Trigonal In2B3N4P from first principles

This crystal was built from Al2B3N4P (R3m; itself made from BN by substitution) by replacing Al by In.

Structure relaxed by PBE+D3(BJ) in the program VASP.

Computing times, on virtual CPUs of a shared server
Method | k-points | One run
PBE+D3(BJ) (VASP) | 14×14×14 | 5.2 min on 4 CPUs
r2SCAN+rVV10 (VASP) | 14×14×14 | 14 min on 16 CPUs
One run is the wall time to compute the 10-atom cell from scratch, at fixed geometry with those k-points, plus any analysis of its bands, orbitals and charges, which differs between methods.

A machine-learned potential finds that this structure, once disturbed, distorts and gains at least 294 meV per atom. The density of states is a broadened average over interpolated bands, and can be 20% or more from the value at the Fermi level itself. The formation energy's elemental references include orthorhombic P.

Method | Formation energy (eV/atom) | Volume per atom (Å³) | Density of states at E_F (states/eV per atom)
PBE+D3(BJ) | −0.190 | 10.16 | 0.20

It has no band gap in PBE+D3(BJ).

The crystal is trigonal (R3m). Its primitive cell in POSCAR format:
In2B3N4P
1.0
1.3914 2.41 0
-1.3914 2.41 0
0 -1.6067 15.1548
B N In P
3 4 2 1
Direct
0.983 0.983 0.949
0.6041 0.6041 0.8122
0.2251 0.2251 0.6753
0.6379 0.6379 0.9136
0.2594 0.2594 0.7782
0.8815 0.8815 0.6445
0.0157 0.0157 0.047
0.8322 0.8322 0.4965
0.3779 0.3779 0.1338
0.4333 0.4333 0.2999